Relaxed structures: Hf2SSe2Te

Sheets with different numbers of (100) layers were taken from layered Hf2SSe2Te, stacked as in the bulk. Indices refer to the conventional cell of the ordered crystal (Pm). Each sheet stands free in vacuum, and its atoms and in-plane lattice relaxed.

A sheet of Hf2SSe2Te (Pm), 3 layers, relaxed in PBE+D3(BJ):
18
Lattice="3.7305 0 0 0 6.461 0 0 0 29.0662" pbc="T T F"
Se 0 2.145 6.541
Se 1.865 5.397 6.492
Hf 1.865 3.278 8.116
Hf 0 6.422 8.075
S 0 4.308 9.502
Te 1.865 1.081 9.965
Se 1.865 5.302 12.796
Se 0 2.072 12.869
Hf 1.865 3.197 14.445
Hf 0 6.335 14.376
S 0 4.229 15.823
Te 1.865 0.988 16.27
Se 1.865 5.236 19.116
Se 0 1.986 19.173
Hf 1.865 3.115 20.747
Hf 0 6.261 20.695
S 0 4.146 22.115
Te 1.865 0.918 22.613
